Computed properties of In5P4Sb (I-4m2)

The starting structure is that of InP (F-43m), with 1/5 of the P replaced by Sb in one ordered arrangement.

Method
PBEsol: plane-wave DFT (Quantum ESPRESSO), gave the structure
PET-OMat-S: machine-learned potential, relaxed for itself

Computing times, on virtual CPUs of a shared server
Method | k-points | One run
PBEsol (Quantum ESPRESSO) | 6×6×6 | 2 min on 8 CPUs
PET-OMat-S | n/a | under 1 s on 1 CPU
One run is the wall time to compute the 10-atom cell from scratch, at fixed geometry with those k-points, plus any analysis of its bands, orbitals and charges, which differs between methods.

The formation energy's elemental references include orthorhombic P.

Structure
The crystal is tetragonal (I-4m2). Its primitive cell in fractional coordinates:
a, b, c = 4.247, 4.247, 15.268 Å; α, β, γ = 98°, 82°, 90°
P 0.1434 0.3566 0.7131
P 0.5478 0.9522 0.9045
P 0.9522 0.5478 0.0955
P 0.3566 0.1434 0.2869
In 0.8086 0.1914 0.3827
In 0.1914 0.8086 0.6173
In 0.5955 0.4045 0.809
In 0 0 0
In 0.4045 0.5955 0.191
Sb 0.75 0.75 0.5

Properties
Property | PBEsol | PET-OMat-S
Formation energy (eV/atom) | −0.153 | −0.181
Volume per atom (Å³) | 27.00 | 28.30
Bulk modulus (GPa) | n/a | 52
Shear modulus (GPa) | n/a | 26
Highest TO phonon at Γ (cm⁻¹) | n/a | 300

It has no band gap in PBEsol.

Experiment
The measured band gap is 0.886 eV at 10 K (quoted by Talwar et al., 2023; on samples of about this composition whose sites are disordered), while PBEsol gives 0.00 eV.

Stability
At 0 K, PBEsol in the program VASP finds no imaginary vibration at the zone centre.